Relaxed structures: MgCu2O3

In MgCu2O3, every Cu atom was replaced by Mn, Fe or Zn. Each began in the structure of MgCu2O3, and the atoms and the lattice relaxed within its symmetry.

MgMn2O3 (Immm), spin-polarized, not the ground state, relaxed in PBEsol:
{"group": "Immm", "cell": {"a": 3.079, "b": 4.217, "c": 9.317}, "sites": [["Mg", "2b", 0, 0.5, 0.5], ["Mn", "4j", 0, 0.5, 0.1659], ["O", "2c", 0, 0, 0.5], ["O", "4i", 0, 0, 0.1577]]}

MgMn2O3 (Immm), spin-polarized, not the ground state, relaxed in r2SCAN+rVV10:
{"group": "Immm", "cell": {"a": 3.079, "b": 4.354, "c": 9.286}, "sites": [["Mg", "2b", 0, 0.5, 0.5], ["Mn", "4j", 0, 0.5, 0.1669], ["O", "2c", 0, 0, 0.5], ["O", "4i", 0, 0, 0.1577]]}

MgMn2O3 (Immm), spin-polarized, not the ground state, relaxed in HSE06:
{"group": "Immm", "cell": {"a": 3.089, "b": 4.372, "c": 9.306}, "sites": [["Mg", "2b", 0, 0.5, 0.5], ["Mn", "4j", 0, 0.5, 0.1666], ["O", "2c", 0, 0, 0.5], ["O", "4i", 0, 0, 0.1579]]}

MgFe2O3 (Immm), spin-polarized, relaxed in r2SCAN+rVV10:
{"group": "Immm", "cell": {"a": 2.957, "b": 4.186, "c": 9.162}, "sites": [["Fe", "4j", 0, 0.5, 0.1733], ["Mg", "2b", 0, 0.5, 0.5], ["O", "2c", 0, 0, 0.5], ["O", "4i", 0, 0, 0.1568]]}

MgZn2O3 (Immm), relaxed in r2SCAN+rVV10:
{"group": "Immm", "cell": {"a": 2.999, "b": 4.234, "c": 8.98}, "sites": [["Mg", "2b", 0, 0.5, 0.5], ["O", "2c", 0, 0, 0.5], ["O", "4i", 0, 0, 0.1632], ["Zn", "4j", 0, 0.5, 0.1676]]}

MgZn2O3 (Immm), relaxed in HSE06:
{"group": "Immm", "cell": {"a": 3.009, "b": 4.249, "c": 9.013}, "sites": [["Mg", "2b", 0, 0.5, 0.5], ["O", "2c", 0, 0, 0.5], ["O", "4i", 0, 0, 0.1632], ["Zn", "4j", 0, 0.5, 0.1675]]}

MgMn2O3 (Immm), held on the lattice of MgCu2O3, spin-polarized, relaxed in r2SCAN:
{"group": "Immm", "cell": {"a": 3.179, "b": 4.021, "c": 9.351}, "sites": [["Mg", "2b", 0, 0.5, 0.5], ["Mn", "4j", 0, 0.5, 0.1648], ["O", "2c", 0, 0, 0.5], ["O", "4i", 0, 0, 0.1557]]}

MgMn2O3 (Immm), held on the lattice of MgCu2O3, spin-polarized, relaxed in PBEsol:
{"group": "Immm", "cell": {"a": 3.19, "b": 4.018, "c": 9.329}, "sites": [["Mg", "2b", 0, 0.5, 0.5], ["Mn", "4j", 0, 0.5, 0.1646], ["O", "2c", 0, 0, 0.5], ["O", "4i", 0, 0, 0.1566]]}

MgMn2O3 (Immm), held on the lattice of MgCu2O3, spin-polarized, relaxed in r2SCAN+rVV10:
{"group": "Immm", "cell": {"a": 3.152, "b": 4.016, "c": 9.292}, "sites": [["Mg", "2b", 0, 0.5, 0.5], ["Mn", "4j", 0, 0.5, 0.1651], ["O", "2c", 0, 0, 0.5], ["O", "4i", 0, 0, 0.1557]]}

MgMn2O3 (Immm), held on the lattice of MgCu2O3, spin-polarized, relaxed in HSE06:
{"group": "Immm", "cell": {"a": 3.207, "b": 4.02, "c": 9.369}, "sites": [["Mg", "2b", 0, 0.5, 0.5], ["Mn", "4j", 0, 0.5, 0.1645], ["O", "2c", 0, 0, 0.5], ["O", "4i", 0, 0, 0.1562]]}
